Relaxed structures: ZrPt2In

In ZrPt2In, every In atom was replaced by Mg, Ga or Sn. Each began in the structure of ZrPt2In, and the atoms and the lattice relaxed within its symmetry.

ZrPt2In (P42/mmc), unstable to distortion according to a learned potential, relaxed in r2SCAN+SOC (doubtful: the k-mesh, or the interpolation on it, may be too coarse):
{"group": "P4_2/mmc", "cell": {"a": 6.678, "c": 6.603}, "sites": [["In", "2b", 0.5, 0.5, 0], ["In", "2d", 0, 0.5, 0.5], ["Pt", "8n", 0.2399, 0.2399, 0.25], ["Zr", "2a", 0, 0, 0], ["Zr", "2c", 0, 0.5, 0]]}

ZrPt2In (P42/mmc), unstable to distortion according to a learned potential, relaxed in HSE06 (doubtful: the k-mesh, or the interpolation on it, may be too coarse):
{"group": "P4_2/mmc", "cell": {"a": 6.67, "c": 6.62}, "sites": [["In", "2b", 0.5, 0.5, 0], ["In", "2d", 0, 0.5, 0.5], ["Pt", "8n", 0.2368, 0.2368, 0.25], ["Zr", "2a", 0, 0, 0], ["Zr", "2c", 0, 0.5, 0]]}

ZrPt2Mg (P42/mmc), relaxed in PBEsol (doubtful: the k-mesh, or the interpolation on it, may be too coarse):
{"group": "P4_2/mmc", "cell": {"a": 6.393, "c": 6.694}, "sites": [["Mg", "2b", 0.5, 0.5, 0], ["Mg", "2d", 0, 0.5, 0.5], ["Pt", "8n", 0.2498, 0.2498, 0.25], ["Zr", "2a", 0, 0, 0], ["Zr", "2c", 0, 0.5, 0]]}

ZrPt2Mg (P42/mmc), relaxed in r2SCAN+SOC (doubtful: the k-mesh, or the interpolation on it, may be too coarse):
{"group": "P4_2/mmc", "cell": {"a": 6.445, "c": 6.697}, "sites": [["Mg", "2b", 0.5, 0.5, 0], ["Mg", "2d", 0, 0.5, 0.5], ["Pt", "8n", 0.2496, 0.2496, 0.25], ["Zr", "2a", 0, 0, 0], ["Zr", "2c", 0, 0.5, 0]]}

ZrPt2Mg (P42/mmc), relaxed in HSE06 (doubtful: the k-mesh, or the interpolation on it, may be too coarse):
{"group": "P4_2/mmc", "cell": {"a": 6.465, "c": 6.673}, "sites": [["Mg", "2b", 0.5, 0.5, 0], ["Mg", "2d", 0, 0.5, 0.5], ["Pt", "8n", 0.2474, 0.2474, 0.25], ["Zr", "2a", 0, 0, 0], ["Zr", "2c", 0, 0.5, 0]]}

ZrPt2Ga (P42/mmc), unstable to distortion according to a learned potential, relaxed in PBEsol:
{"group": "P4_2/mmc", "cell": {"a": 6.802, "c": 5.666}, "sites": [["Ga", "2b", 0.5, 0.5, 0], ["Ga", "2d", 0, 0.5, 0.5], ["Pt", "8n", 0.266, 0.266, 0.25], ["Zr", "2a", 0, 0, 0], ["Zr", "2c", 0, 0.5, 0]]}

ZrPt2Ga (P42/mmc), unstable to distortion according to a learned potential, relaxed in r2SCAN+SOC:
{"group": "P4_2/mmc", "cell": {"a": 6.838, "c": 5.694}, "sites": [["Ga", "2b", 0.5, 0.5, 0], ["Ga", "2d", 0, 0.5, 0.5], ["Pt", "8n", 0.2678, 0.2678, 0.25], ["Zr", "2a", 0, 0, 0], ["Zr", "2c", 0, 0.5, 0]]}

ZrPt2Ga (P42/mmc), unstable to distortion according to a learned potential, relaxed in HSE06:
{"group": "P4_2/mmc", "cell": {"a": 6.825, "c": 5.7}, "sites": [["Ga", "2b", 0.5, 0.5, 0], ["Ga", "2d", 0, 0.5, 0.5], ["Pt", "8n", 0.2673, 0.2673, 0.25], ["Zr", "2a", 0, 0, 0], ["Zr", "2c", 0, 0.5, 0]]}

ZrPt2Sn (P42/mmc), unstable to distortion according to a learned potential, relaxed in PBEsol:
{"group": "P4_2/mmc", "cell": {"a": 6.761, "c": 6.462}, "sites": [["Pt", "8n", 0.2354, 0.2354, 0.25], ["Sn", "2b", 0.5, 0.5, 0], ["Sn", "2d", 0, 0.5, 0.5], ["Zr", "2a", 0, 0, 0], ["Zr", "2c", 0, 0.5, 0]]}

ZrPt2Sn (P42/mmc), unstable to distortion according to a learned potential, relaxed in r2SCAN+SOC:
{"group": "P4_2/mmc", "cell": {"a": 6.8, "c": 6.509}, "sites": [["Pt", "8n", 0.2347, 0.2347, 0.25], ["Sn", "2b", 0.5, 0.5, 0], ["Sn", "2d", 0, 0.5, 0.5], ["Zr", "2a", 0, 0, 0], ["Zr", "2c", 0, 0.5, 0]]}

ZrPt2Sn (P42/mmc), unstable to distortion according to a learned potential, relaxed in HSE06:
{"group": "P4_2/mmc", "cell": {"a": 6.761, "c": 6.551}, "sites": [["Pt", "8n", 0.2337, 0.2337, 0.25], ["Sn", "2b", 0.5, 0.5, 0], ["Sn", "2d", 0, 0.5, 0.5], ["Zr", "2a", 0, 0, 0], ["Zr", "2c", 0, 0.5, 0]]}
